Computed properties of Li2MgCdBi2 (P-4m2)

The starting structure is a calculated one, made by putting other elements into a structure from the Materials Project or the Crystallography Open Database and relaxing it with the learned potential PET-OMat.

How was it computed?
Structure relaxed by PBEsol in the program VASP. Relaxed separately: the hybrid HSE06 (VASP), the machine-learned potential MACE-MPA-0+D3(BJ) and r2SCAN (GPAW).

Computing times, on virtual CPUs of a shared Intel Xeon server
Method | k-points | One run
PBEsol (VASP) | 6×6×4 | not given
r2SCAN (GPAW) | 6×6×4 | 2.4 min on 4 CPUs
HSE06 (VASP) | 4×4×3 | not given
MACE-MPA-0+D3(BJ) | n/a | under 1 s on 1 CPU
One run is the wall time to compute the 6-atom cell from scratch, at fixed geometry with those k-points, plus any analysis of its bands, orbitals and charges, which differs between methods. Semilocal runs correct the energies, forces and stresses of HSE06 (VASP) for a coarse k-mesh, and a single run's time leaves them out.

Spin-orbit coupling is left out of the properties listed below, though the crystal holds Bi. The HSE06 k-mesh is coarse, which can put its gap about 0.1 eV off.

Where are the atoms?
The crystal is tetragonal (P-4m2). Its primitive cell in extended XYZ format, in Å:
6
Lattice="4.7991 0 0 0 4.7991 0 0 0 6.7562" pbc="T T T"
Li 0 0 0
Li 2.4 2.4 3.378
Mg 2.4 2.4 0
Cd 0 0 3.378
Bi 0 2.4 1.662
Bi 2.4 0 5.095

What does the calculation predict?
Band gap (eV): PBEsol gives 0.00, HSE06 gives 0.32, r2SCAN gives 0.25
Formation energy (eV/atom): PBEsol gives −0.343, HSE06 gives −0.438, MACE-MPA-0+D3(BJ) gives −0.299
Volume per atom (Å³): PBEsol gives 25.93, HSE06 gives 26.24, MACE-MPA-0+D3(BJ) gives 25.25, r2SCAN gives 26.42
Bulk modulus (GPa): PBEsol gives 35, MACE-MPA-0+D3(BJ) gives 34, r2SCAN gives 36
Harmonic-mean electron mass (m_e): HSE06 gives 0.023
Harmonic-mean hole mass (m_e): HSE06 gives 0.06

It has no band gap in PBEsol.

What is known of its stability?
At 0 K, PBEsol finds no imaginary vibration at the zone centre, though MACE-MPA-0+D3(BJ) finds a vibration that is very soft or unstable.